Relaxed structures: Au5Cu3

In Au5Cu3, one Au atom in 20 (site 1 of 3) was replaced by Ni or Cd. All runs used one cell of 32 atoms, in which the atoms and the lattice relaxed.

Au5Cu3 (Cmmm), relaxed in r2SCAN (doubtful: the k-mesh, or the interpolation on it, may be too coarse):
{"group": "Cmmm", "cell": {"a": 7.67, "b": 8.073, "c": 3.976}, "sites": [["Au", "2b", 0, 0.5, 0], ["Au", "4e", 0.25, 0.25, 0], ["Au", "4h", 0.226, 0, 0.5], ["Cu", "2a", 0, 0, 0], ["Cu", "4j", 0, 0.2568, 0.5]]}

Au5Cu3 (Cmmm), relaxed in r2SCAN+rVV10 (doubtful: the k-mesh, or the interpolation on it, may be too coarse):
{"group": "Cmmm", "cell": {"a": 7.597, "b": 8.058, "c": 3.955}, "sites": [["Au", "2b", 0, 0.5, 0], ["Au", "4e", 0.25, 0.25, 0], ["Au", "4h", 0.2266, 0, 0.5], ["Cu", "2a", 0, 0, 0], ["Cu", "4j", 0, 0.2568, 0.5]]}

Au5Cu3 (Cmmm), relaxed in HSE06 (doubtful: the k-mesh, or the interpolation on it, may be too coarse):
{"group": "Cmmm", "cell": {"a": 7.861, "b": 8.007, "c": 3.961}, "sites": [["Au", "2b", 0, 0.5, 0], ["Au", "4e", 0.25, 0.25, 0], ["Au", "4h", 0.2308, 0, 0.5], ["Cu", "2a", 0, 0, 0], ["Cu", "4j", 0, 0.2539, 0.5]]}

Au5Cu3 (Cmmm), relaxed in HSEsol (doubtful: the k-mesh, or the interpolation on it, may be too coarse):
{"group": "Cmmm", "cell": {"a": 7.764, "b": 7.915, "c": 3.91}, "sites": [["Au", "2b", 0, 0.5, 0], ["Au", "4e", 0.25, 0.25, 0], ["Au", "4h", 0.2309, 0, 0.5], ["Cu", "2a", 0, 0, 0], ["Cu", "4j", 0, 0.2539, 0.5]]}

Ni substituting for Au (site 1 of 3) in Au5Cu3 (Cmmm), 1 in 20, relaxed in r2SCAN (doubtful: the k-mesh, or the interpolation on it, may be too coarse):
{"group": "Fmmm", "cell": {"a": 8.074, "b": 14.798, "c": 16.211}, "sites": [["Au", "4a", 0, 0, 0], ["Au", "8c", 0, 0.25, 0.25], ["Au", "16k", 0.25, 0.1128, 0.25], ["Au", "16m", 0, 0.1193, 0.3772], ["Au", "16m", 0, 0.1261, 0.1242], ["Au", "16o", 0.2439, 0.133, 0.5], ["Cu", "8h", 0, 0.2491, 0], ["Cu", "8i", 0, 0, 0.248], ["Cu", "16j", 0.25, 0.25, 0.128], ["Cu", "16n", 0.2485, 0, 0.3817], ["Ni", "4b", 0, 0, 0.5]]}

Ni substituting for Au (site 1 of 3) in Au5Cu3 (Cmmm), 1 in 20, relaxed in PBEsol (doubtful: the k-mesh, or the interpolation on it, may be too coarse):
{"group": "Fmmm", "cell": {"a": 7.965, "b": 14.823, "c": 16.008}, "sites": [["Au", "4a", 0, 0, 0], ["Au", "8c", 0, 0.25, 0.25], ["Au", "16k", 0.25, 0.1141, 0.25], ["Au", "16m", 0, 0.1199, 0.377], ["Au", "16m", 0, 0.1259, 0.1242], ["Au", "16o", 0.2443, 0.132, 0.5], ["Cu", "8h", 0, 0.2493, 0], ["Cu", "8i", 0, 0, 0.2481], ["Cu", "16j", 0.25, 0.25, 0.1274], ["Cu", "16n", 0.2482, 0, 0.3808], ["Ni", "4b", 0, 0, 0.5]]}

Ni substituting for Au (site 1 of 3) in Au5Cu3 (Cmmm), 1 in 20, relaxed in r2SCAN+rVV10 (doubtful: the k-mesh, or the interpolation on it, may be too coarse):
{"group": "Fmmm", "cell": {"a": 8.03, "b": 14.71, "c": 16.137}, "sites": [["Au", "4b", 0, 0, 0.5], ["Au", "8c", 0, 0.25, 0.25], ["Au", "16k", 0.25, 0.1131, 0.25], ["Au", "16m", 0, 0.1194, 0.1228], ["Au", "16m", 0, 0.1261, 0.3758], ["Au", "16o", 0.2439, 0.1329, 0], ["Cu", "8h", 0, 0.2491, 0.5], ["Cu", "8i", 0, 0, 0.252], ["Cu", "16j", 0.25, 0.25, 0.128], ["Cu", "16n", 0.2486, 0, 0.1185], ["Ni", "4a", 0, 0, 0]]}

Ni substituting for Au (site 1 of 3) in Au5Cu3 (Cmmm), 1 in 20, relaxed in HSE06 (doubtful: the k-mesh, or the interpolation on it, may be too coarse):
{"group": "Fmmm", "cell": {"a": 8.072, "b": 15.062, "c": 16.149}, "sites": [["Au", "4b", 0, 0, 0.5], ["Au", "8c", 0, 0.25, 0.25], ["Au", "16k", 0.25, 0.115, 0.25], ["Au", "16m", 0, 0.1202, 0.1227], ["Au", "16m", 0, 0.1257, 0.3756], ["Au", "16o", 0.2447, 0.1309, 0], ["Cu", "8h", 0, 0.2494, 0.5], ["Cu", "8i", 0, 0, 0.2512], ["Cu", "16j", 0.25, 0.25, 0.127], ["Cu", "16n", 0.2478, 0, 0.1196], ["Ni", "4a", 0, 0, 0]]}

Cd substituting for Au (site 1 of 3) in Au5Cu3 (Cmmm), 1 in 20, relaxed in r2SCAN (doubtful: the k-mesh, or the interpolation on it, may be too coarse):
{"group": "Fmmm", "cell": {"a": 7.944, "b": 15.339, "c": 16.207}, "sites": [["Au", "4b", 0, 0, 0.5], ["Au", "8c", 0, 0.25, 0.25], ["Au", "16k", 0.25, 0.114, 0.25], ["Au", "16m", 0, 0.1235, 0.1251], ["Au", "16m", 0, 0.1262, 0.3753], ["Au", "16o", 0.2497, 0.1367, 0.5], ["Cd", "4a", 0, 0, 0], ["Cu", "8h", 0, 0.2487, 0], ["Cu", "8i", 0, 0, 0.2501], ["Cu", "16j", 0.25, 0.25, 0.1281], ["Cu", "16n", 0.2449, 0, 0.3761]]}

Cd substituting for Au (site 1 of 3) in Au5Cu3 (Cmmm), 1 in 20, relaxed in PBEsol (doubtful: the k-mesh, or the interpolation on it, may be too coarse):
{"group": "Fmmm", "cell": {"a": 7.853, "b": 15.293, "c": 16.029}, "sites": [["Au", "4b", 0, 0, 0.5], ["Au", "8c", 0, 0.25, 0.25], ["Au", "16k", 0.25, 0.1152, 0.25], ["Au", "16m", 0, 0.1239, 0.1251], ["Au", "16m", 0, 0.1259, 0.3752], ["Au", "16o", 0.2496, 0.1357, 0.5], ["Cd", "4a", 0, 0, 0], ["Cu", "8h", 0, 0.2489, 0], ["Cu", "8i", 0, 0, 0.2499], ["Cu", "16j", 0.25, 0.25, 0.1276], ["Cu", "16n", 0.2456, 0, 0.3757]]}

Cd substituting for Au (site 1 of 3) in Au5Cu3 (Cmmm), 1 in 20, relaxed in r2SCAN+rVV10 (doubtful: the k-mesh, or the interpolation on it, may be too coarse):
{"group": "Fmmm", "cell": {"a": 7.9, "b": 15.244, "c": 16.13}, "sites": [["Au", "4b", 0, 0, 0.5], ["Au", "8c", 0, 0.25, 0.25], ["Au", "16k", 0.25, 0.1142, 0.25], ["Au", "16m", 0, 0.1236, 0.1251], ["Au", "16m", 0, 0.1261, 0.3753], ["Au", "16o", 0.2498, 0.1364, 0.5], ["Cd", "4a", 0, 0, 0], ["Cu", "8h", 0, 0.2488, 0], ["Cu", "8i", 0, 0, 0.2501], ["Cu", "16j", 0.25, 0.25, 0.1281], ["Cu", "16n", 0.2453, 0, 0.3763]]}

Cd substituting for Au (site 1 of 3) in Au5Cu3 (Cmmm), 1 in 20, relaxed in HSE06 (doubtful: the k-mesh, or the interpolation on it, may be too coarse):
{"group": "Fmmm", "cell": {"a": 7.967, "b": 15.645, "c": 16.067}, "sites": [["Au", "4b", 0, 0, 0.5], ["Au", "8c", 0, 0.25, 0.25], ["Au", "16k", 0.25, 0.1161, 0.25], ["Au", "16m", 0, 0.1239, 0.1252], ["Au", "16m", 0, 0.1257, 0.3751], ["Au", "16o", 0.2495, 0.1347, 0.5], ["Cd", "4a", 0, 0, 0], ["Cu", "8h", 0, 0.2489, 0], ["Cu", "8i", 0, 0, 0.2497], ["Cu", "16j", 0.25, 0.25, 0.1272], ["Cu", "16n", 0.2452, 0, 0.3753]]}

Cd substituting for Au (site 1 of 3) in Au5Cu3 (Cmmm), 1 in 20, relaxed in HSEsol (doubtful: the k-mesh, or the interpolation on it, may be too coarse):
{"group": "Fmmm", "cell": {"a": 7.854, "b": 15.483, "c": 15.861}, "sites": [["Au", "4b", 0, 0, 0.5], ["Au", "8c", 0, 0.25, 0.25], ["Au", "16k", 0.25, 0.1161, 0.25], ["Au", "16m", 0, 0.1239, 0.1252], ["Au", "16m", 0, 0.1256, 0.3751], ["Au", "16o", 0.2496, 0.1348, 0.5], ["Cd", "4a", 0, 0, 0], ["Cu", "8h", 0, 0.249, 0], ["Cu", "8i", 0, 0, 0.2497], ["Cu", "16j", 0.25, 0.25, 0.1273], ["Cu", "16n", 0.2456, 0, 0.3754]]}
